Relaxed structures: Pb3ZrTi2O9

Shear strain was applied to Pb3ZrTi2O9 between [100] and [010]. The strain is the decrease of the right angle between them, in hundredths of a radian. Indices refer to the conventional cell of the ordered crystal (Pm). On the tetragonal axes of the simpler crystal in which Ti and Zr aren't told apart, [010] is of the type <100> and [100] is of the type <101>. Only the atoms relaxed in the strained cells.

Pb3ZrTi2O9 (Pm), +1.5% shear strain between [100] and [010], relaxed in r2SCAN (VASP):
15
Lattice="5.8407 0.0435 0.0337 0.03 3.9812 0.0002 -2.3754 -0.0181 8.6602" pbc="T T T"
O 2.91 3.979 0.075
Ti 3.112 2.042 0.225
Pb 0.408 0.056 0.401
O 1.521 1.971 1.458
O 4.406 1.99 1.474
O 0.221 3.967 2.854
Pb 3.596 0.083 3.074
Ti 0.498 2.014 3.131
O -1.104 1.957 4.246
O 1.769 1.992 4.343
O 3.196 4.001 5.743
Zr 3.531 2.016 5.989
Pb 0.705 0.049 6.216
O -0.901 1.954 7.329
O 1.839 1.975 7.282

Pb3ZrTi2O9 (Pm), +1.5% shear strain between [100] and [010], relaxed in PBEsol (VASP):
15
Lattice="5.7848 0.0434 0 0.0298 3.9676 0 -2.4023 -0.018 8.6073" pbc="T T T"
O 2.902 3.96 0.075
Ti 3.087 2.051 0.205
Pb 0.388 0.07 0.382
O 1.518 1.954 1.447
O 4.395 1.975 1.453
O 0.205 3.948 2.833
Pb 3.517 0.096 3.011
Ti 0.458 2.015 3.088
O -1.124 1.94 4.224
O 1.722 1.981 4.313
O 3.122 3.986 5.675
Zr 3.452 2.009 5.913
Pb 0.646 0.059 6.146
O 1.788 1.96 7.222
O -0.922 1.939 7.293

Pb3ZrTi2O9 (Pm), +3% shear strain between [100] and [010], relaxed in r2SCAN (VASP):
15
Lattice="5.8407 0.0871 0.0337 0.0601 3.9812 0.0003 -2.3754 -0.0362 8.6602" pbc="T T T"
O 2.941 3.986 0.076
Ti 3.124 2.078 0.222
Pb 0.402 0.099 0.398
O 1.538 1.961 1.463
O 4.421 1.999 1.474
O 0.252 3.957 2.856
Pb 3.593 0.149 3.067
Ti 0.513 2.031 3.131
O -1.086 1.932 4.25
O 1.785 1.996 4.347
O 3.228 4.023 5.746
Zr 3.547 2.04 5.989
Pb 0.71 0.085 6.207
O -0.889 1.931 7.335
O 1.854 1.969 7.283

Pb3ZrTi2O9 (Pm), +3% shear strain between [100] and [010], relaxed in PBEsol (VASP):
15
Lattice="5.7848 0.0868 0 0.0595 3.9676 0 -2.4023 -0.036 8.6073" pbc="T T T"
O 2.933 3.971 0.075
Ti 3.098 2.083 0.201
Pb 0.38 0.109 0.379
O 1.536 1.946 1.452
O 4.411 1.988 1.453
O 0.235 3.94 2.835
Pb 3.513 0.155 3.004
Ti 0.472 2.029 3.088
O -1.106 1.917 4.227
O 1.736 1.985 4.318
O 3.155 4.007 5.677
Zr 3.468 2.033 5.914
Pb 0.652 0.09 6.134
O 1.804 1.955 7.223
O -0.909 1.921 7.299

Pb3ZrTi2O9 (Pm), +4.5% shear strain between [100] and [010], relaxed in r2SCAN (VASP):
15
Lattice="5.8407 0.1306 0.0337 0.0901 3.9812 0.0005 -2.3754 -0.0542 8.6602" pbc="T T T"
O 2.972 3.998 0.077
Ti 3.135 2.109 0.217
Pb 0.397 0.133 0.394
O 1.556 1.956 1.468
O 4.434 2.014 1.473
O 0.282 3.951 2.859
Pb 3.591 0.204 3.058
Ti 0.528 2.043 3.132
O -1.069 1.912 4.253
O 1.799 2.002 4.351
O 3.26 4.043 5.751
Zr 3.564 2.064 5.988
Pb 0.719 0.112 6.196
O -0.877 1.915 7.342
O 1.868 1.967 7.283

Pb3ZrTi2O9 (Pm), +4.5% shear strain between [100] and [010], relaxed in PBEsol (VASP):
15
Lattice="5.7848 0.1301 0 0.0893 3.9676 0 -2.4023 -0.054 8.6073" pbc="T T T"
O 2.965 3.985 0.075
Ti 3.109 2.114 0.198
Pb 0.377 0.139 0.375
O 1.553 1.943 1.457
O 4.424 2.006 1.453
O 0.265 3.933 2.836
Pb 3.511 0.209 2.998
Ti 0.486 2.04 3.089
O -1.089 1.896 4.23
O 1.75 1.991 4.322
O 3.188 4.028 5.68
Zr 3.484 2.055 5.913
Pb 0.66 0.117 6.124
O 1.818 1.954 7.223
O -0.899 1.907 7.306
